Relaxed structures: GeCr2SiTe6

Shear strain was applied to GeCr2SiTe6 between [1-100] and [11-20]. The strain is the decrease of the right angle between them, in hundredths of a radian. Only the atoms relaxed in the strained cells.

GeCr2SiTe6 (R3), +0.75% shear strain between [1-100] and [11-20], spin-polarized, relaxed in rVV10:
10
Lattice="-1.9903 3.4623 -6.8875 4.0066 0.015 -6.8875 -2.0163 -3.4773 -6.8875" pbc="T T T"
Ge 0 0 -19.487
Cr 0 0.001 -13.753
Te -1.768 -1.319 -12.039
Te 2.018 -0.869 -12.037
Te -0.237 2.187 -12.037
Te 0.161 -2.235 -8.62
Te -2.021 0.958 -8.621
Te 1.846 1.278 -8.62
Cr 0 -0.001 -6.906
Si -0.001 0 -1.193

GeCr2SiTe6 (R3), +1.5% shear strain between [1-100] and [11-20], spin-polarized, relaxed in rVV10:
10
Lattice="-1.9773 3.4548 -6.8875 4.0066 0.03 -6.8875 -2.0293 -3.4848 -6.8875" pbc="T T T"
Ge 0 0.001 -19.486
Cr 0.001 0.002 -13.753
Te -1.767 -1.327 -12.04
Te 2.019 -0.86 -12.037
Te -0.224 2.186 -12.037
Te 0.147 -2.237 -8.62
Te -2.019 0.95 -8.621
Te 1.845 1.287 -8.619
Cr 0 -0.002 -6.907
Si -0.001 0 -1.192

GeCr2SiTe6 (R3), +2.25% shear strain between [1-100] and [11-20], spin-polarized, relaxed in rVV10:
10
Lattice="-1.9642 3.4472 -6.8875 4.0066 0.0451 -6.8875 -2.0423 -3.4923 -6.8875" pbc="T T T"
Ge 0 0 -19.487
Cr 0.001 0.003 -13.753
Te -1.766 -1.335 -12.041
Te 2.016 -0.854 -12.036
Te -0.21 2.189 -12.036
Te 0.133 -2.238 -8.619
Te -2.017 0.943 -8.622
Te 1.845 1.296 -8.619
Cr -0.001 -0.003 -6.906
Si -0.002 -0.001 -1.193
